Relaxed structures: Pt3In

In Pt3In, every In atom was replaced by Zn, Sn or Pb. Each began in the structure of Pt3In, and the atoms and the lattice relaxed within its symmetry.

Pt3In (Pm-3m), relaxed in PBE (VASP):
{"group": "Pm-3m", "cell": {"a": 4.049}, "sites": [["In", "1a", 0, 0, 0], ["Pt", "3c", 0, 0.5, 0.5]]}

Pt3Zn (Pm-3m), relaxed in PBE (VASP):
{"group": "Pm-3m", "cell": {"a": 3.928}, "sites": [["Pt", "3c", 0, 0.5, 0.5], ["Zn", "1a", 0, 0, 0]]}

Pt3Sn (Pm-3m), relaxed in PBE (VASP):
{"group": "Pm-3m", "cell": {"a": 4.06}, "sites": [["Pt", "3c", 0, 0.5, 0.5], ["Sn", "1a", 0, 0, 0]]}

Pt3Pb (Pm-3m), relaxed in PBE (VASP):
{"group": "Pm-3m", "cell": {"a": 4.13}, "sites": [["Pb", "1a", 0, 0, 0], ["Pt", "3c", 0, 0.5, 0.5]]}
